Relaxed structures: Ni2Si

In Ni2Si, one Si atom in 9 (11-fold site) was replaced by Al, As or In. All runs used one cell of 27 atoms, in which the atoms and the lattice relaxed.

Ni2Si (P-62m), relaxed in HSE06 (doubtful: it relaxed to a cell whose proportions differ from the given one's by over 8%):
{"group": "P-62m", "cell": {"a": 6.129, "c": 2.992}, "sites": [["Ni", "3f", 0, 0.6124, 0], ["Ni", "3g", 0, 0.2714, 0.5], ["Si", "1a", 0, 0, 0], ["Si", "2d", "1/3", "2/3", 0.5]]}

Al substituting for Si (11-fold site) in Ni2Si (P-62m), 1 in 9, relaxed in r2SCAN:
{"group": "P-6", "cell": {"a": 6.401, "c": 8.202}, "sites": [["Al", "1a", 0, 0, 0], ["Ni", "3j", 0.3904, 0.3398, 0], ["Ni", "3k", 0.0417, 0.3334, 0.5], ["Ni", "6l", 0.0452, 0.3397, 0.1701], ["Ni", "6l", 0.3772, 0.3314, 0.3346], ["Si", "1c", "1/3", "2/3", 0], ["Si", "1f", "2/3", "1/3", 0.5], ["Si", "2g", 0, 0, 0.3317], ["Si", "2h", "1/3", "2/3", 0.3348], ["Si", "2i", "2/3", "1/3", 0.1703]]}

Al substituting for Si (11-fold site) in Ni2Si (P-62m), 1 in 9, relaxed in PBEsol:
{"group": "P-6", "cell": {"a": 6.415, "c": 8.135}, "sites": [["Al", "1a", 0, 0, 0], ["Ni", "3j", 0.388, 0.3399, 0], ["Ni", "3k", 0.0405, 0.3335, 0.5], ["Ni", "6l", 0.0436, 0.3391, 0.1699], ["Ni", "6l", 0.3757, 0.3316, 0.3345], ["Si", "1c", "1/3", "2/3", 0], ["Si", "1f", "2/3", "1/3", 0.5], ["Si", "2g", 0, 0, 0.3321], ["Si", "2h", "1/3", "2/3", 0.3345], ["Si", "2i", "2/3", "1/3", 0.1698]]}

Al substituting for Si (11-fold site) in Ni2Si (P-62m), 1 in 9, relaxed in r2SCAN+rVV10:
{"group": "P-6", "cell": {"a": 6.394, "c": 8.156}, "sites": [["Al", "1a", 0, 0, 0], ["Ni", "3j", 0.3896, 0.3397, 0], ["Ni", "3k", 0.0413, 0.3335, 0.5], ["Ni", "6l", 0.0447, 0.3394, 0.1699], ["Ni", "6l", 0.3767, 0.3315, 0.3346], ["Si", "1c", "1/3", "2/3", 0], ["Si", "1f", "2/3", "1/3", 0.5], ["Si", "2g", 0, 0, 0.3319], ["Si", "2h", "1/3", "2/3", 0.3346], ["Si", "2i", "2/3", "1/3", 0.1701]]}

As substituting for Si (11-fold site) in Ni2Si (P-62m), 1 in 9, relaxed in r2SCAN:
{"group": "P-6", "cell": {"a": 6.308, "c": 8.536}, "sites": [["As", "1a", 0, 0, 0], ["Ni", "3j", 0.3897, 0.336, 0], ["Ni", "3k", 0.0459, 0.3362, 0.5], ["Ni", "6l", 0.0475, 0.3385, 0.1718], ["Ni", "6l", 0.3826, 0.332, 0.3348], ["Si", "1c", "1/3", "2/3", 0], ["Si", "1f", "2/3", "1/3", 0.5], ["Si", "2g", 0, 0, 0.3404], ["Si", "2h", "1/3", "2/3", 0.3349], ["Si", "2i", "2/3", "1/3", 0.1702]]}

As substituting for Si (11-fold site) in Ni2Si (P-62m), 1 in 9, relaxed in PBEsol:
{"group": "P-6", "cell": {"a": 6.335, "c": 8.409}, "sites": [["As", "1a", 0, 0, 0], ["Ni", "3j", 0.3861, 0.3358, 0], ["Ni", "3k", 0.0438, 0.3356, 0.5], ["Ni", "6l", 0.0453, 0.338, 0.1711], ["Ni", "6l", 0.3801, 0.3321, 0.3343], ["Si", "1c", "1/3", "2/3", 0], ["Si", "1f", "2/3", "1/3", 0.5], ["Si", "2g", 0, 0, 0.3391], ["Si", "2h", "1/3", "2/3", 0.3346], ["Si", "2i", "2/3", "1/3", 0.1696]]}

As substituting for Si (11-fold site) in Ni2Si (P-62m), 1 in 9, relaxed in r2SCAN+rVV10:
{"group": "P-6", "cell": {"a": 6.309, "c": 8.46}, "sites": [["As", "1a", 0, 0, 0], ["Ni", "3j", 0.3884, 0.3359, 0], ["Ni", "3k", 0.0451, 0.3361, 0.5], ["Ni", "6l", 0.0467, 0.3382, 0.1715], ["Ni", "6l", 0.3817, 0.332, 0.3346], ["Si", "1c", "1/3", "2/3", 0], ["Si", "1f", "2/3", "1/3", 0.5], ["Si", "2g", 0, 0, 0.3402], ["Si", "2h", "1/3", "2/3", 0.3347], ["Si", "2i", "2/3", "1/3", 0.1701]]}

In substituting for Si (11-fold site) in Ni2Si (P-62m), 1 in 9, relaxed in r2SCAN:
{"group": "P-6", "cell": {"a": 6.321, "c": 8.713}, "sites": [["In", "1a", 0, 0, 0], ["Ni", "3j", 0.4236, 0.3567, 0], ["Ni", "3k", 0.0446, 0.3316, 0.5], ["Ni", "6l", 0.0578, 0.3538, 0.1836], ["Ni", "6l", 0.3819, 0.3288, 0.3394], ["Si", "1c", "1/3", "2/3", 0], ["Si", "1f", "2/3", "1/3", 0.5], ["Si", "2g", 0, 0, 0.3354], ["Si", "2h", "1/3", "2/3", 0.3439], ["Si", "2i", "2/3", "1/3", 0.1796]]}

In substituting for Si (11-fold site) in Ni2Si (P-62m), 1 in 9, relaxed in PBEsol:
{"group": "P-6", "cell": {"a": 6.386, "c": 8.453}, "sites": [["In", "1a", 0, 0, 0], ["Ni", "3j", 0.4165, 0.3543, 0], ["Ni", "3k", 0.0421, 0.3337, 0.5], ["Ni", "6l", 0.0516, 0.35, 0.1817], ["Ni", "6l", 0.3767, 0.3293, 0.3389], ["Si", "1c", "1/3", "2/3", 0], ["Si", "1f", "2/3", "1/3", 0.5], ["Si", "2g", 0, 0, 0.3372], ["Si", "2h", "1/3", "2/3", 0.34], ["Si", "2i", "2/3", "1/3", 0.1798]]}

In substituting for Si (11-fold site) in Ni2Si (P-62m), 1 in 9, relaxed in r2SCAN+rVV10:
{"group": "P-6", "cell": {"a": 6.364, "c": 8.489}, "sites": [["In", "1a", 0, 0, 0], ["Ni", "3j", 0.4188, 0.3546, 0], ["Ni", "3k", 0.043, 0.3336, 0.5], ["Ni", "6l", 0.0534, 0.3511, 0.1821], ["Ni", "6l", 0.3779, 0.329, 0.3391], ["Si", "1c", "1/3", "2/3", 0], ["Si", "1f", "2/3", "1/3", 0.5], ["Si", "2g", 0, 0, 0.3374], ["Si", "2h", "1/3", "2/3", 0.341], ["Si", "2i", "2/3", "1/3", 0.1803]]}

In substituting for Si (11-fold site) in Ni2Si (P-62m), 1 in 9, relaxed in HSE06 (doubtful: it relaxed to a cell whose proportions differ from the given one's by over 8%):
{"group": "P-6", "cell": {"a": 6.118, "c": 9.341}, "sites": [["In", "1a", 0, 0, 0], ["Ni", "3j", 0.4321, 0.3599, 0], ["Ni", "3k", 0.0543, 0.3281, 0.5], ["Ni", "6l", 0.0727, 0.3611, 0.1807], ["Ni", "6l", 0.3964, 0.3284, 0.3388], ["Si", "1c", "1/3", "2/3", 0], ["Si", "1f", "2/3", "1/3", 0.5], ["Si", "2g", 0, 0, 0.3308], ["Si", "2h", "1/3", "2/3", 0.3462], ["Si", "2i", "2/3", "1/3", 0.1742]]}
